Relaxed structures: GeSi2

One point defect at a time was put into GeSi2: Si vacancy (site 3 of 4); Ge-on-Si antisite (site 4 of 4). The perfect cell has 24 atoms. Its lattice was held, and the atoms relaxed.

A neutral Si vacancy (site 3 of 4) in GeSi2 (P-1), 24-atom cell, spin-polarized, relaxed in PBE (GPAW):
23
Lattice="0.0001 7.8794 0.0007 2.2669 -3.9402 -6.4247 -10.2224 -1.97 -0.0076" pbc="T T T"
Si -6.773 1.97 -6.229
Si -0.027 -1.975 -6.093
Si 0.019 1.972 -6.058
Si -3.377 -3.964 -5.983
Si -6.808 -1.988 -6.009
Si -3.373 -0.012 -6.008
Ge -0.069 -1.984 -3.639
Si -6.774 -1.947 -3.629
Ge -3.457 0.086 -3.59
Ge 0.107 2.028 -3.616
Ge -3.5 3.786 -3.572
Ge -5.056 1.896 -2.851
Ge -4.507 -1.997 -2.796
Si -1.117 0.067 -2.8
Ge -7.699 0.159 -2.812
Si -1.174 3.898 -2.768
Ge -7.901 3.954 -2.777
Si -7.881 0.017 -0.363
Si -1.119 0.005 -0.42
Si -4.595 1.945 -0.411
Si -1.121 3.932 -0.391
Si -4.534 5.9 -0.371
Si -7.904 3.911 -0.332

A neutral Ge-on-Si antisite (site 4 of 4) in GeSi2 (P-1), 24-atom cell, relaxed in PBE (GPAW):
24
Lattice="0.0001 7.8794 0.0007 2.2669 -3.9402 -6.4247 -10.2224 -1.97 -0.0076" pbc="T T T"
Si -0.002 -1.965 -6.063
Si -0.01 1.963 -6.066
Ge -3.404 -3.94 -6.045
Si -6.82 -1.966 -6.032
Si -3.403 0 -6.048
Si -6.831 1.964 -6.035
Si -6.822 -1.97 -3.657
Si -6.824 1.971 -3.659
Ge -0.029 -1.97 -3.627
Ge -3.379 -0.001 -3.63
Ge -0.033 1.968 -3.633
Ge -3.376 3.939 -3.592
Ge -4.576 -1.969 -2.802
Ge -7.935 0 -2.813
Si -1.133 -0.001 -2.773
Ge -4.576 1.969 -2.802
Ge -7.929 3.94 -2.805
Si -1.125 3.939 -2.764
Si -7.985 -0.001 -0.384
Si -1.142 -0.004 -0.398
Si -4.532 1.998 -0.395
Si -7.943 3.941 -0.37
Si -1.124 3.943 -0.391
Si -4.536 5.882 -0.396
